Relaxed structures: TaWO4

Films of TaWO4 with (010) faces were cut to different thicknesses. Each has the bulk's composition, and bare surfaces. Indices refer to the conventional cell of the ordered crystal (Cmmm). On the tetragonal axes of the simpler crystal in which W and Ta aren't told apart, (010) is of the type {110}. The in-plane lattice was held at the bulk's, and all atoms relaxed.

The (010) surface of TaWO4 (Cmmm), 3.6 Å film, relaxed in PBE (Quantum ESPRESSO):
6
Lattice="2.7883 0 0 0 7.0635 0 0 0 16.0433" pbc="T T F"
O 0 0 6.693
W 1.394 0 8.022
O 1.394 2.04 8.022
Ta 0 3.532 8.022
O 1.394 5.024 8.022
O 0 0 9.351
